Relaxed structures from a DFT study of interstitial Na in Ge (Fd-3m)

They can include metastable forms, forms that only their symmetry keeps from distorting, and reference structures, such as a clean host or a free molecule. Many lattices were held, and may come from another functional.

A supercell with the defect (64 Ge and 1 Na atoms, charge +1), relaxed in r2SCAN:
65
Lattice="0 0 11.3609 0 -11.3609 0 11.3609 0 0" pbc="T T T"
Ge 6.378 -10.661 0.72
Ge 3.562 -7.801 0.721
Ge 0.72 -4.959 0.721
Ge 6.374 -4.955 0.701
Ge 3.566 -2.146 0.703
Ge 9.219 -2.142 0.72
Ge 0.793 -10.734 0.793
Ge 9.148 -7.728 0.794
Ge 4.97 -9.231 2.132
Ge 2.132 -6.389 2.133
Ge 4.97 -3.551 2.136
Ge 10.65 -3.55 2.132
Ge 7.808 -0.712 2.132
Ge 10.651 -9.231 2.18
Ge 7.75 -6.329 2.191
Ge 2.191 -0.771 2.191
Ge 9.22 -10.661 3.562
Ge 3.566 -10.643 3.567
Ge 0.72 -7.801 3.563
Ge 6.375 -7.819 3.565
Ge 3.55 -4.97 3.551
Ge 9.238 -4.954 3.567
Ge 0.701 -2.145 3.565
Ge 6.39 -2.131 3.551
Ge 2.132 -9.231 4.971
Ge 7.808 -9.231 4.97
Ge 4.97 -6.386 4.97
Ge 10.65 -6.389 4.971
Ge 2.134 -3.55 4.97
Ge 7.805 -3.55 4.972
Ge 4.97 -0.716 4.971
Ge 10.651 -0.711 4.971
Ge 0.72 -10.661 6.38
Ge 6.375 -10.643 6.375
Ge 3.566 -7.819 6.375
Ge 9.22 -7.801 6.379
Ge 0.701 -4.955 6.375
Ge 6.39 -4.971 6.391
Ge 3.549 -2.131 6.391
Ge 9.239 -2.145 6.376
Ge 2.191 -6.329 7.75
Ge 4.97 -9.231 7.809
Ge 10.651 -9.231 7.762
Ge 7.808 -6.389 7.809
Ge 4.97 -3.55 7.806
Ge 10.651 -3.55 7.81
Ge 7.751 -0.769 7.751
Ge 2.132 -0.712 7.809
Ge 9.149 -10.732 9.15
Ge 0.794 -7.727 9.147
Ge 3.562 -10.661 9.221
Ge 6.379 -7.801 9.221
Ge 3.566 -4.955 9.239
Ge 9.22 -4.959 9.221
Ge 0.72 -2.142 9.222
Ge 6.374 -2.145 9.238
Ge 2.18 -9.23 10.651
Ge 7.762 -9.231 10.652
Na 10.655 -9.228 10.652
Ge 4.97 -6.39 10.651
Ge 10.651 -6.34 10.651
Ge 2.132 -3.55 10.652
Ge 7.808 -3.55 10.65
Ge 10.65 -0.759 10.651
Ge 4.97 -0.712 10.651

A supercell with the defect (216 Ge and 1 Na atoms, charge +1), relaxed in r2SCAN:
217
Lattice="0 0 17.0413 0 -17.0413 0 17.0413 0 0" pbc="T T T"
Ge 6.397 -16.333 0.711
Ge 12.051 -16.343 0.721
Ge 3.57 -13.48 0.721
Ge 9.225 -13.489 0.711
Ge 0.721 -10.633 0.721
Ge 6.395 -10.646 0.712
Ge 12.046 -10.627 0.702
Ge 3.556 -7.807 0.712
Ge 9.226 -7.805 0.71
Ge 14.91 -7.805 0.711
Ge 0.713 -4.976 0.711
Ge 6.397 -4.976 0.709
Ge 12.066 -4.975 0.711
Ge 3.575 -2.154 0.7
Ge 9.227 -2.136 0.711
Ge 14.9 -2.15 0.72
Ge 0.796 -16.418 0.795
Ge 14.822 -13.402 0.8
Ge 4.982 -14.911 2.135
Ge 10.638 -14.909 2.136
Ge 2.133 -12.066 2.135
Ge 7.809 -12.066 2.134
Ge 4.971 -9.228 2.132
Ge 10.637 -9.216 2.138
Ge 16.329 -9.218 2.136
Ge 2.132 -6.39 2.133
Ge 7.81 -6.389 2.134
Ge 13.488 -6.388 2.133
Ge 4.982 -3.561 2.136
Ge 10.649 -3.551 2.132
Ge 16.331 -3.561 2.135
Ge 7.811 -0.711 2.133
Ge 13.487 -0.712 2.134
Ge 16.329 -14.909 2.186
Ge 13.419 -11.999 2.202
Ge 2.198 -0.777 2.197
Ge 3.575 -16.324 3.573
Ge 9.227 -16.333 3.555
Ge 14.899 -16.343 3.569
Ge 0.722 -13.479 3.569
Ge 6.395 -13.488 3.555
Ge 12.046 -13.498 3.574
Ge 3.554 -10.648 3.553
Ge 9.227 -10.648 3.553
Ge 14.918 -10.626 3.575
Ge 0.713 -7.807 3.555
Ge 6.391 -7.81 3.551
Ge 12.069 -7.806 3.552
Ge 3.554 -4.974 3.552
Ge 9.231 -4.971 3.551
Ge 14.91 -4.975 3.555
Ge 0.703 -2.153 3.572
Ge 6.395 -2.133 3.551
Ge 12.069 -2.133 3.552
Ge 2.134 -14.91 4.982
Ge 7.81 -14.909 4.975
Ge 13.485 -14.909 4.983
Ge 4.971 -12.068 4.973
Ge 10.637 -12.063 4.985
Ge 16.329 -12.065 4.983
Ge 2.131 -9.228 4.973
Ge 7.808 -9.227 4.974
Ge 13.484 -9.215 4.985
Ge 4.971 -6.39 4.973
Ge 10.648 -6.387 4.973
Ge 16.331 -6.389 4.975
Ge 2.135 -3.561 4.983
Ge 7.811 -3.551 4.973
Ge 13.489 -3.551 4.972
Ge 4.983 -0.714 4.983
Ge 10.649 -0.71 4.972
Ge 16.331 -0.713 4.982
Ge 0.712 -16.333 6.394
Ge 6.397 -16.331 6.395
Ge 12.066 -16.334 6.394
Ge 3.557 -13.489 6.394
Ge 9.225 -13.49 6.396
Ge 14.91 -13.489 6.395
Ge 0.713 -10.646 6.394
Ge 6.391 -10.649 6.391
Ge 12.069 -10.648 6.394
Ge 3.553 -7.81 6.39
Ge 9.231 -7.81 6.391
Ge 14.913 -7.805 6.396
Ge 0.712 -4.976 6.395
Ge 6.392 -4.971 6.39
Ge 12.07 -4.971 6.39
Ge 3.554 -2.133 6.392
Ge 9.231 -2.132 6.39
Ge 14.91 -2.136 6.393
Ge 4.974 -14.91 7.811
Ge 10.646 -14.91 7.811
Ge 16.331 -14.91 7.811
Ge 2.132 -12.067 7.81
Ge 7.809 -12.066 7.812
Ge 13.488 -12.067 7.813
Ge 4.971 -9.228 7.81
Ge 10.648 -9.227 7.813
Ge 16.331 -9.226 7.812
Ge 2.132 -6.39 7.811
Ge 7.81 -6.389 7.811
Ge 13.487 -6.389 7.811
Ge 4.972 -3.551 7.812
Ge 10.648 -3.551 7.81
Ge 16.331 -3.554 7.811
Ge 2.132 -0.712 7.811
Ge 7.81 -0.712 7.811
Ge 13.488 -0.712 7.81
Ge 3.557 -16.335 9.225
Ge 9.226 -16.333 9.224
Ge 14.91 -16.334 9.224
Ge 0.713 -13.49 9.225
Ge 6.396 -13.491 9.225
Ge 12.066 -13.489 9.226
Ge 3.554 -10.649 9.227
Ge 9.231 -10.649 9.23
Ge 14.91 -10.646 9.226
Ge 0.712 -7.806 9.225
Ge 6.392 -7.81 9.229
Ge 12.071 -7.81 9.23
Ge 3.553 -4.972 9.228
Ge 9.231 -4.972 9.229
Ge 14.912 -4.977 9.224
Ge 0.714 -2.137 9.225
Ge 6.392 -2.133 9.228
Ge 12.069 -2.134 9.226
Ge 2.134 -14.911 10.639
Ge 7.81 -14.91 10.647
Ge 13.486 -14.911 10.64
Ge 4.981 -12.065 10.64
Ge 10.649 -12.069 10.65
Ge 16.331 -12.066 10.64
Ge 2.135 -9.219 10.64
Ge 7.811 -9.228 10.65
Ge 4.972 -6.389 10.649
Ge 10.648 -6.391 10.649
Ge 16.331 -6.39 10.647
Ge 2.131 -3.552 10.649
Ge 7.809 -3.552 10.649
Ge 13.485 -3.562 10.639
Ge 4.972 -0.711 10.648
Ge 10.638 -0.715 10.638
Ge 16.331 -0.715 10.639
Ge 13.489 -9.229 10.65
Ge 12.048 -16.325 12.046
Ge 3.573 -13.501 12.047
Ge 0.703 -10.629 12.048
Ge 14.921 -2.154 12.046
Ge 0.723 -16.345 12.05
Ge 6.396 -16.335 12.063
Ge 9.228 -13.489 12.064
Ge 14.9 -13.481 12.052
Ge 6.395 -10.649 12.068
Ge 12.068 -10.648 12.067
Ge 3.554 -7.809 12.067
Ge 9.231 -7.811 12.068
Ge 14.91 -7.808 12.065
Ge 0.714 -4.976 12.064
Ge 6.392 -4.972 12.068
Ge 12.069 -4.975 12.067
Ge 3.556 -2.136 12.065
Ge 9.228 -2.134 12.066
Ge 16.331 -14.913 13.437
Ge 2.195 -12.006 13.426
Ge 13.424 -0.777 13.424
Ge 4.982 -14.91 13.487
Ge 10.639 -14.911 13.487
Ge 7.811 -12.068 13.489
Ge 13.487 -12.067 13.488
Ge 4.982 -9.218 13.487
Ge 10.649 -9.228 13.49
Ge 16.331 -9.219 13.488
Ge 2.132 -6.39 13.489
Ge 7.81 -6.39 13.489
Ge 13.488 -6.391 13.489
Ge 4.972 -3.552 13.489
Ge 10.638 -3.562 13.486
Ge 16.331 -3.562 13.486
Ge 2.135 -0.715 13.486
Ge 7.809 -0.713 13.488
Ge 14.826 -16.418 14.825
Ge 0.793 -13.41 14.827
Ge 3.57 -16.345 14.897
Ge 9.226 -16.334 14.908
Ge 6.396 -13.49 14.908
Ge 12.052 -13.48 14.899
Ge 3.574 -10.629 14.918
Ge 9.227 -10.646 14.908
Ge 14.9 -10.633 14.9
Ge 0.712 -7.806 14.909
Ge 6.397 -7.806 14.911
Ge 12.066 -7.807 14.908
Ge 3.557 -4.976 14.907
Ge 9.226 -4.977 14.909
Ge 14.91 -4.976 14.908
Ge 0.724 -2.151 14.897
Ge 12.048 -2.154 14.917
Ge 6.396 -2.137 14.907
Ge 2.184 -14.913 16.331
Ge 7.81 -14.91 16.331
Ge 13.435 -14.909 16.333
Na 16.325 -14.915 16.338
Ge 4.981 -12.066 16.332
Ge 10.638 -12.065 16.333
Ge 16.328 -12.018 16.334
Ge 2.134 -9.219 16.331
Ge 7.81 -9.226 16.333
Ge 13.485 -9.218 16.333
Ge 4.974 -6.39 16.332
Ge 10.646 -6.39 16.332
Ge 16.331 -6.39 16.332
Ge 2.135 -3.562 16.331
Ge 7.81 -3.554 16.331
Ge 13.486 -3.561 16.33
Ge 16.332 -0.765 16.33
Ge 4.983 -0.714 16.331
Ge 10.639 -0.714 16.331

A supercell with the defect (64 Ge and 1 Na atoms, charge +1), relaxed in HSE06 with r2SCAN's correction to the forces for the k-mesh:
65
Lattice="0 0 11.3504 0 -11.3504 0 11.3504 0 0" pbc="T T T"
Ge 6.374 -10.652 0.718
Ge 3.559 -7.793 0.719
Ge 0.72 -4.955 0.719
Ge 6.37 -4.951 0.7
Ge 3.563 -2.145 0.7
Ge 9.212 -2.139 0.719
Ge 0.793 -10.724 0.79
Ge 9.141 -7.723 0.789
Ge 4.965 -9.221 2.13
Ge 2.129 -6.381 2.132
Ge 4.965 -3.546 2.134
Ge 10.639 -3.546 2.13
Ge 7.8 -0.71 2.131
Ge 10.64 -9.221 2.176
Ge 7.742 -6.323 2.189
Ge 2.188 -0.769 2.19
Ge 3.548 -4.966 3.547
Ge 6.385 -2.129 3.546
Ge 9.213 -10.651 3.557
Ge 3.563 -10.633 3.562
Ge 0.72 -7.794 3.557
Ge 6.37 -7.813 3.561
Ge 9.23 -4.951 3.561
Ge 0.701 -2.144 3.561
Ge 2.128 -9.221 4.966
Ge 7.801 -9.221 4.966
Ge 4.965 -6.379 4.966
Ge 10.639 -6.383 4.966
Ge 2.131 -3.545 4.966
Ge 7.797 -3.546 4.967
Ge 4.964 -0.713 4.967
Ge 10.639 -0.71 4.966
Ge 0.72 -10.652 6.372
Ge 6.369 -10.633 6.368
Ge 3.563 -7.812 6.368
Ge 9.212 -7.793 6.373
Ge 0.701 -4.951 6.368
Ge 6.385 -4.966 6.384
Ge 3.547 -2.128 6.384
Ge 9.23 -2.144 6.368
Ge 2.189 -6.321 7.742
Ge 7.742 -0.768 7.744
Ge 4.964 -9.221 7.803
Ge 10.64 -9.22 7.755
Ge 7.8 -6.381 7.803
Ge 4.964 -3.545 7.799
Ge 10.639 -3.546 7.803
Ge 2.128 -0.71 7.803
Ge 9.142 -10.723 9.139
Ge 0.794 -7.721 9.137
Ge 3.559 -10.652 9.211
Ge 6.374 -7.795 9.211
Ge 3.563 -4.95 9.229
Ge 9.213 -4.955 9.212
Ge 0.719 -2.14 9.211
Ge 6.37 -2.144 9.229
Ge 2.176 -9.22 10.642
Ge 7.756 -9.222 10.641
Na 10.647 -9.221 10.637
Ge 4.965 -6.382 10.641
Ge 10.641 -6.336 10.641
Ge 2.128 -3.546 10.642
Ge 7.801 -3.546 10.642
Ge 10.64 -0.756 10.642
Ge 4.965 -0.71 10.642

A supercell with the defect (64 Ge and 1 Na atoms, charge +1), relaxed in PBEsol with r2SCAN's correction to the forces for the k-mesh:
65
Lattice="0 0 11.4023 0 -11.4023 0 11.4023 0 0" pbc="T T T"
Ge 6.404 -10.7 0.721
Ge 3.574 -7.829 0.722
Ge 0.723 -4.979 0.722
Ge 6.398 -4.973 0.701
Ge 3.581 -2.156 0.701
Ge 9.254 -2.148 0.721
Ge 0.801 -10.776 0.797
Ge 9.179 -7.753 0.798
Ge 4.987 -9.264 2.138
Ge 2.138 -6.411 2.141
Ge 4.987 -3.562 2.144
Ge 10.688 -3.562 2.138
Ge 7.835 -0.713 2.141
Ge 10.689 -9.264 2.183
Ge 7.772 -6.347 2.205
Ge 2.203 -0.778 2.204
Ge 3.58 -10.68 3.579
Ge 9.256 -10.7 3.572
Ge 6.398 -7.85 3.578
Ge 0.722 -7.83 3.572
Ge 3.563 -4.989 3.563
Ge 9.275 -4.972 3.579
Ge 0.703 -2.155 3.578
Ge 6.414 -2.138 3.563
Ge 2.136 -9.264 4.989
Ge 7.838 -9.264 4.989
Ge 4.988 -6.408 4.989
Ge 10.688 -6.413 4.989
Ge 2.142 -3.561 4.989
Ge 7.832 -3.562 4.99
Ge 4.987 -0.717 4.989
Ge 10.689 -0.711 4.989
Ge 0.722 -10.7 6.403
Ge 6.398 -10.681 6.396
Ge 3.581 -7.851 6.395
Ge 9.254 -7.829 6.402
Ge 0.703 -4.972 6.395
Ge 6.414 -4.989 6.413
Ge 9.276 -2.156 6.396
Ge 3.563 -2.138 6.413
Ge 4.987 -9.264 7.84
Ge 10.688 -9.262 7.793
Ge 7.835 -6.411 7.839
Ge 2.204 -6.346 7.772
Ge 4.987 -3.562 7.835
Ge 10.689 -3.562 7.84
Ge 7.773 -0.777 7.774
Ge 2.138 -0.713 7.839
Ge 9.179 -10.775 9.177
Ge 0.801 -7.751 9.174
Ge 3.574 -10.7 9.254
Ge 6.404 -7.831 9.254
Ge 3.58 -4.972 9.274
Ge 9.256 -4.979 9.254
Ge 6.398 -2.155 9.273
Ge 0.722 -2.148 9.255
Ge 2.184 -9.262 10.69
Ge 7.794 -9.263 10.691
Na 10.695 -9.263 10.685
Ge 4.987 -6.413 10.69
Ge 10.69 -6.367 10.69
Ge 2.136 -3.562 10.69
Ge 7.838 -3.562 10.69
Ge 10.687 -0.756 10.691
Ge 4.987 -0.711 10.69
